Relaxed structures: Pd7Cu

In Pd7Cu, every Pd atom was replaced by Co, Ni or Au. Each began in the structure of Pd7Cu, and the atoms and the lattice relaxed within its symmetry.

Pd7Cu (Fm-3m), relaxed in vdW-DF3-opt1 (Quantum ESPRESSO):
{"group": "Fm-3m", "cell": {"a": 7.728}, "sites": [["Cu", "4b", 0, 0, 0.5], ["Pd", "4a", 0, 0, 0], ["Pd", "24d", 0, 0.25, 0.25]]}

Pd7Cu (Fm-3m), relaxed in LDA (VASP):
{"group": "Fm-3m", "cell": {"a": 7.622}, "sites": [["Cu", "4b", 0, 0, 0.5], ["Pd", "4a", 0, 0, 0], ["Pd", "24d", 0, 0.25, 0.25]]}

Pd7Cu (Fm-3m), relaxed in r2SCAN+rVV10 (our DFT code):
{"group": "Fm-3m", "cell": {"a": 7.713}, "sites": [["Cu", "4b", 0, 0, 0.5], ["Pd", "4a", 0, 0, 0], ["Pd", "24d", 0, 0.25, 0.25]]}

Pd7Cu (Fm-3m), relaxed in HSE06 (our DFT code):
{"group": "Fm-3m", "cell": {"a": 7.761}, "sites": [["Cu", "4b", 0, 0, 0.5], ["Pd", "4a", 0, 0, 0], ["Pd", "24d", 0, 0.25, 0.25]]}

Co7Cu (Fm-3m), spin-polarized, relaxed in HSE06 (our DFT code):
{"group": "Fm-3m", "cell": {"a": 7.256}, "sites": [["Co", "4a", 0, 0, 0], ["Co", "24d", 0, 0.25, 0.25], ["Cu", "4b", 0, 0, 0.5]]}

Ni7Cu (Fm-3m), spin-polarized, relaxed in r2SCAN (our DFT code):
{"group": "Fm-3m", "cell": {"a": 6.975}, "sites": [["Cu", "4b", 0, 0, 0.5], ["Ni", "4a", 0, 0, 0], ["Ni", "24d", 0, 0.25, 0.25]]}

Ni7Cu (Fm-3m), spin-polarized, relaxed in LDA (VASP):
{"group": "Fm-3m", "cell": {"a": 6.873}, "sites": [["Cu", "4b", 0, 0, 0.5], ["Ni", "4a", 0, 0, 0], ["Ni", "24d", 0, 0.25, 0.25]]}

Ni7Cu (Fm-3m), spin-polarized, relaxed in r2SCAN+rVV10 (our DFT code):
{"group": "Fm-3m", "cell": {"a": 6.95}, "sites": [["Cu", "4b", 0, 0, 0.5], ["Ni", "4a", 0, 0, 0], ["Ni", "24d", 0, 0.25, 0.25]]}

Ni7Cu (Fm-3m), spin-polarized, relaxed in HSE06 (our DFT code):
{"group": "Fm-3m", "cell": {"a": 7.08}, "sites": [["Cu", "4b", 0, 0, 0.5], ["Ni", "4a", 0, 0, 0], ["Ni", "24d", 0, 0.25, 0.25]]}

Au7Cu (Fm-3m), relaxed in PBEsol (our DFT code):
{"group": "Fm-3m", "cell": {"a": 8.072}, "sites": [["Au", "4a", 0, 0, 0], ["Au", "24d", 0, 0.25, 0.25], ["Cu", "4b", 0, 0, 0.5]]}

Au7Cu (Fm-3m), relaxed in vdW-DF3-opt1 (Quantum ESPRESSO):
{"group": "Fm-3m", "cell": {"a": 8.114}, "sites": [["Au", "4a", 0, 0, 0], ["Au", "24d", 0, 0.25, 0.25], ["Cu", "4b", 0, 0, 0.5]]}

Au7Cu (Fm-3m), relaxed in r2SCAN+rVV10 (our DFT code):
{"group": "Fm-3m", "cell": {"a": 8.102}, "sites": [["Au", "4a", 0, 0, 0], ["Au", "24d", 0, 0.25, 0.25], ["Cu", "4b", 0, 0, 0.5]]}

Au7Cu (Fm-3m), relaxed in HSE06 (our DFT code):
{"group": "Fm-3m", "cell": {"a": 8.162}, "sites": [["Au", "4a", 0, 0, 0], ["Au", "24d", 0, 0.25, 0.25], ["Cu", "4b", 0, 0, 0.5]]}

Ni7Cu (Fm-3m), held on the lattice of Pd7Cu, spin-polarized, relaxed in r2SCAN (our DFT code):
{"group": "Fm-3m", "cell": {"a": 7.749}, "sites": [["Cu", "4b", 0, 0, 0.5], ["Ni", "4a", 0, 0, 0], ["Ni", "24d", 0, 0.25, 0.25]]}

Ni7Cu (Fm-3m), held on the lattice of Pd7Cu, spin-polarized, relaxed in PBEsol (our DFT code):
{"group": "Fm-3m", "cell": {"a": 7.688}, "sites": [["Cu", "4b", 0, 0, 0.5], ["Ni", "4a", 0, 0, 0], ["Ni", "24d", 0, 0.25, 0.25]]}

Ni7Cu (Fm-3m), held on the lattice of Pd7Cu, spin-polarized, relaxed in LDA (VASP):
{"group": "Fm-3m", "cell": {"a": 7.622}, "sites": [["Cu", "4b", 0, 0, 0.5], ["Ni", "4a", 0, 0, 0], ["Ni", "24d", 0, 0.25, 0.25]]}

Ni7Cu (Fm-3m), held on the lattice of Pd7Cu, spin-polarized, relaxed in r2SCAN+rVV10 (our DFT code):
{"group": "Fm-3m", "cell": {"a": 7.713}, "sites": [["Cu", "4b", 0, 0, 0.5], ["Ni", "4a", 0, 0, 0], ["Ni", "24d", 0, 0.25, 0.25]]}

Ni7Cu (Fm-3m), held on the lattice of Pd7Cu, spin-polarized, relaxed in HSE06 (our DFT code):
{"group": "Fm-3m", "cell": {"a": 7.761}, "sites": [["Cu", "4b", 0, 0, 0.5], ["Ni", "4a", 0, 0, 0], ["Ni", "24d", 0, 0.25, 0.25]]}
